Crystal record: TaNb3C2N2 (I4/mmm)

TaNb3C2N2 was modelled from Nb2CN (P4/mmm; itself made from NbN by substitution) by replacing 25% of the Nb by Ta in an ordered pattern.

Method
The geometry is from r2SCAN (our DFT code, 500 eV cutoff) under symmetry constraints. Values from the machine-learned potential PET-OMAD-S follow a separate relaxation.

Computing times, on virtual CPUs of a shared Intel Xeon (Granite Rapids) server
Method | k-points | One run
r2SCAN (our DFT code) | 10×10×10 | 93 s on 1 CPU
r2SCAN (VASP) | 10×10×10 | not given
PET-OMAD-S | n/a | under 1 s on 1 CPU
One run is the wall time to compute the 8-atom cell from scratch, at fixed geometry with those k-points, plus any analysis of its bands, orbitals and charges, which differs between methods.

The density of states is a broadened average over interpolated bands, and can be 20% or more from the value at the Fermi level itself. The formation energy's elemental references include diamond-cubic C.

Properties
Formation energy (eV/atom): r2SCAN gives −0.900, PET-OMAD-S gives −0.910
Volume per atom (Å³): r2SCAN gives 10.95, PET-OMAD-S gives 10.74
Bulk modulus (GPa): PET-OMAD-S gives 304
Density of states within 0.4 eV of E_F (states/eV per atom): r2SCAN gives 0.40

It has no band gap in r2SCAN, and the states at the Fermi level are mainly Nb d.

Stability
At 0 K, PET-OMAD-S finds it unstable, with imaginary vibration at the zone centre (down to 129i cm⁻¹).

Structure
data_TaNb3C2N2
_symmetry_space_group_name_H-M 'I4/mmm'
_symmetry_Int_Tables_number 139
_cell_length_a 4.439
_cell_length_b 4.439
_cell_length_c 8.895
_cell_angle_alpha 90
_cell_angle_beta 90
_cell_angle_gamma 90
loop_
_atom_site_label
_atom_site_fract_x
_atom_site_fract_y
_atom_site_fract_z
C1 0 0 0.2472
N1 0 0.5 0
Ta1 0 0 0
Nb1 0 0 0.5
Nb2 0 0.5 0.25